Computed properties of Be4SO3 (Cm)

This crystal was built from BeO (P63mc) by replacing 25% of the O by S in an ordered pattern.

Method
PBEsol: plane-wave DFT (VASP), gave the structure
HSE06: hybrid DFT (VASP), at the PBEsol geometry

Computing times, on virtual CPUs of a shared Intel Xeon server
Method | k-points | One run
PBEsol (VASP) | 10×10×10 | 2.3 min on 1 CPU
r2SCAN (VASP) | 10×10×10 | 6.8 min on 2 CPUs
TASK (VASP) | 10×10×10 | 5.3 min on 1 CPU
HSE12s (VASP) | 5×5×5 | 2.8 min on 16 CPUs
HSE06 (VASP) | 5×5×5 | 3 min on 16 CPUs
RPA@r2SCAN (VASP) | n/a | 57 min on 16 CPUs
One run is the wall time to compute the 8-atom cell from scratch, at fixed geometry with those k-points, plus any analysis of its bands, orbitals and charges, which differs between methods. The RPA's time for a cell covers about twenty starts of its program, on the primitive cell and several k-meshes, which count as one run.

The thermal expansion is from quasi-harmonic theory to first order, for the perfect crystal. Against 85 measured crystals, PBEsol's mean coefficient was typically 8% off in insulators and 12% in metals, mostly too low, and one time in ten a quarter off or more. The phonons were computed in supercells, with k-meshes of their own. The learned potential's expansion is only a rough guide: typically 10% off PBEsol's, and at times a third or more. The heat capacity is that of harmonic phonons and any free electrons at the static lattice, with the work of expansion. Against 97 measured crystals, PBEsol's heat capacity was typically 1.5% off, and one time in ten 5% or more.

Structure
The crystal is monoclinic, Cm (No. 8), with a = 10.618 Å, b = 2.904 Å, c = 5.021 Å, β = 117.1°. Its sites are Be 2a (0.9765, 0, 0.649), 2a (0.5030, 0, 0.172), 2a (0.7718, 0, 0.142), 2a (0.2524, 0, 0.550); S 2a (0.1870, 0, 0.861); O 2a (0.6916, 0, 0.357), 2a (0.9467, 0, 0.278), 2a (0.4269, 0, 0.747).

Stability
At 0 K, PBEsol finds no imaginary vibration at the zone centre. Its PBEsol energy of mixing from BeO and BeS in the P63mc structure is +271 meV/atom. The RPA's numerical error is about 5 meV per atom in a crystal with a clear gap and 15 in one without, or at times three times that, so it doesn't resolve smaller differences. In RPA@r2SCAN (VASP), at the PBEsol geometry and so with some strain energy, this crystal's energy of mixing from BeO and BeS in the P63mc structure is 295.4 meV/atom.

Properties
Property | PBEsol | HSE06
Band gap (eV) | 2.50 | 3.87
Volume per atom (Å³) | 8.61 | n/a
Mean linear thermal expansion coefficient at 300 K (10⁻⁶/K) | 10.66 | n/a
Heat capacity at constant pressure at 300 K (J/(K·mol of atoms)) | 15.7 | n/a

In PBEsol the gap is indirect; the valence edge is mainly S p; the conduction edge is mainly O s, Be s and Be p.